SrCaNb2N2O4 (I4mm)

This crystal was derived from SrNbNO2 (P4mm) by replacing 50% of the Sr by Ca in an ordered pattern.

Method
Structure relaxed by r2SCAN in our DFT code. Relaxed separately: the hybrid HSE06 (our DFT code) and PBEsol (our DFT code).

Computing times, on virtual CPUs of a shared AMD EPYC server
Method | k-points | One run
r2SCAN (our DFT code) | 6×6×6 | 55 s on 1 CPU
PBEsol (our DFT code) | 6×6×6 | 37 s on 1 CPU
r2SCAN (our DFT code, second run) | 6×6×6 | 26 s on 1 CPU
MS1 (VASP) | 6×6×6 | not given
HSE06 (our DFT code) | 3×3×3 | 50 s on 1 CPU
Hartree-Fock (our DFT code) | 3×3×3 | 84 s on 1 CPU
PBEsol+DMFT (w2dynamics) | 8×8×8 | not given
One run is the wall time to compute the 10-atom cell from scratch, at fixed geometry with those k-points, plus any analysis of its bands, orbitals and charges, which differs between methods. Semilocal runs correct the energies, forces and stresses of HSE06 (our DFT code) and Hartree-Fock (our DFT code) for a coarse k-mesh, and a single run's time leaves them out. DMFT's k-points and times are for primitive cells, which can have fewer atoms, and one run covers its bands and all the iterations of its loop.

A machine-learned potential finds that this structure, once disturbed, distorts and gains at least 6 meV per atom. The HSE06 k-mesh is coarse, which can put its gap about 0.05 eV off. A review of the runs doubts the band gap from Hartree-Fock (our DFT code), as the step to a band edge, which was taken from another method's bands, may not hold here.

Structure
data_SrCaNb2N2O4
_symmetry_space_group_name_H-M 'I4mm'
_symmetry_Int_Tables_number 107
_cell_length_a 5.479
_cell_length_b 5.479
_cell_length_c 9.318
_cell_angle_alpha 90
_cell_angle_beta 90
_cell_angle_gamma 90
loop_
_atom_site_label
_atom_site_fract_x
_atom_site_fract_y
_atom_site_fract_z
N1 0 0.5 0.4443
O1 0.2468 0.2468 0.1953
Ca1 0 0 0.0359
Sr1 0 0 0.5114
Nb1 0 0.5 0.2516

Properties
Band gap (eV): r2SCAN gives 2.27, HSE06 gives 3.40, PBEsol gives 1.40
Formation energy (eV/atom): r2SCAN gives −2.509, HSE06 gives −2.339, PBEsol gives −2.325
Volume per atom (Å³): r2SCAN gives 13.99, HSE06 gives 13.97, PBEsol gives 13.57
Harmonic-mean electron mass (m_e): PBEsol gives 0.567

In r2SCAN the gap is indirect; the valence edge is mainly N p; the conduction edge is mainly Nb d. Hartree-Fock typically makes a semiconductor's gap 5.9 eV too wide. Hartree-Fock in our DFT code disagrees on the band gap, giving 11.47 eV. Dynamical mean-field theory (PBEsol+DMFT in w2dynamics; U = 3.1 eV and J = 0.48 eV on Nb d; a static U of 6 eV on N p and 8 eV on O p) describes the paramagnet at 600 K. Such results depend on U and J, and a gap is typically 0.6 eV off. The paramagnet is an insulator, whose states are 13% Nb d just below the gap and 92% just above. It has a gap of about 2.3 eV and no large unscreened d moment.

Stability
At 0 K, r2SCAN finds it unstable, with imaginary vibration at the zone centre (down to 31i cm⁻¹).